Computed properties of SbBN2 (R3m)

SbBN2 was built from InBN2 (R3m; itself made from InN by substitution) by replacing In by Sb.

How was it computed?
PBEsol: plane-wave DFT (GPAW), gave the structure
PET-OMat-S: machine-learned potential, relaxed for itself

Computing times, on virtual CPUs of a shared server
Method | k-points | One run
PBEsol (GPAW) | 15×15×15 | 4.8 min on 8 CPUs
r2SCAN+rVV10 (VASP) | 15×15×15 | not given
PET-OMat-S | n/a | under 1 s on 1 CPU
One run is the wall time to compute the 4-atom cell from scratch, at fixed geometry with those k-points, plus any analysis of its bands, orbitals and charges, which differs between methods.

The density of states is a broadened average over interpolated bands, and can be 20% or more from the value at the Fermi level itself. The Fermi velocity is from interpolated bands, which at times puts it 10 to 20% too low.

Where are the atoms?
The crystal is trigonal (R3m). Its primitive cell in extended XYZ format, in Å:
4
Lattice="-1.4394 2.4931 0 1.4394 2.4931 0 -1.4394 -0.831 -5.8311" pbc="T T T"
B -1.439 0.831 -3.008
N -1.439 2.493 -2.617
N -1.439 0.831 -4.541
Sb -1.439 2.493 -0.038

What does the calculation predict?
Formation energy (eV/atom): PBEsol gives 0.245, PET-OMat-S gives 0.348
Volume per atom (Å³): PBEsol gives 10.46, PET-OMat-S gives 10.78
Density of states at E_F (states/eV per atom): PBEsol gives 0.23
Mean Fermi velocity (10⁵ m/s): PBEsol gives 5.0

It has no band gap in PBEsol.

What is known of its stability?
At 0 K, PET-OMat-S finds almost no stiffness against one strain. In PBEsol it is unstable against its elements.